Crystal record: Ta2VMo3 (P4/mmm)

This crystal was built from Ta2NbMo3 (P4/mmm) by replacing Nb by V.

Our DFT code relaxed the cell in r2SCAN, with our DFT code's soft PAW datasets, plane waves to 500 eV, Gaussian smearing of 0.1 eV. A copy was also relaxed with PBEsol (our DFT code).

Computing times, on virtual CPUs of a shared AMD EPYC server
Method | k-points | One run
r2SCAN (our DFT code) | 12×12×4 | 43 s on 1 CPU
PBEsol (our DFT code) | 12×12×4 | 26 s on 1 CPU
LAK (VASP) | 12×12×4 | not given
r2SCAN-L (VASP) | 12×12×4 | not given
HSE06 (our DFT code) | 10×10×3 | 42 s on 4 CPUs
One run is the wall time to compute the 6-atom cell from scratch, at fixed geometry with those k-points, plus any analysis of its bands, orbitals and charges, which differs between methods.

The plasma energy is the unscreened one, from the bands' slopes on the Fermi surface, which was sampled on a fine grid of its own, and not on the k-mesh. It is not the plasmon's energy, which is shifted by transitions between bands. Among metals that have been measured, Drude fits to optical data mostly come within 10% of such values for simple and noble metals. They are up to about 40% lower for transition metals and their compounds, and lower still for strongly correlated ones. The mean over directions is a root mean square. Spin-orbit coupling can matter with Ta: in tests on metals with 5d elements, it lowered the plasma energy by 5% typically and 17% at most. The resistivity is only the part that phonons cause in a perfect, ordered crystal, by the Boltzmann equation with harmonic phonons and no thermal expansion. In tests, half of 74 compounds measured 1.1 to 2 times r2SCAN's value, or 1.2 to 2.1 times PBEsol's, in part from their defects. A quarter measured more, carbides often several times as much, and a few about a third less than was computed. Spin-orbit coupling is left out, and can matter with Ta: in tests with Ta, W, Re, Ir and Pt, leaving it out put the resistivity 4 to 36% low. The mean over directions is the inverse of the mean conductivity, and is near a polycrystal's value.

The crystal is tetragonal (P4/mmm). Its primitive cell in POSCAR format:
Ta2VMo3
1.0
3.1692 0 0
0 3.1692 0
0 0 9.4871
V Mo Ta
1 3 2
Direct
0 0 0
0.5 0.5 0.5
0.5 0.5 0.1576
0.5 0.5 0.8424
0 0 0.3296
0 0 0.6704

Property | r2SCAN | PBEsol
Formation energy (eV/atom) | −0.150 | −0.145
Volume per atom (Å³) | 15.88 | 15.57
Resistivity from phonons at 300 K (mean over directions), in μΩ cm | 6.18 | 5.31
Drude plasma energy (mean over directions), in eV | 7.63 | 7.75

It has no band gap in r2SCAN. It has none in HSE06 either.

At 0 K, r2SCAN finds no imaginary vibration in a supercell of 192 atoms.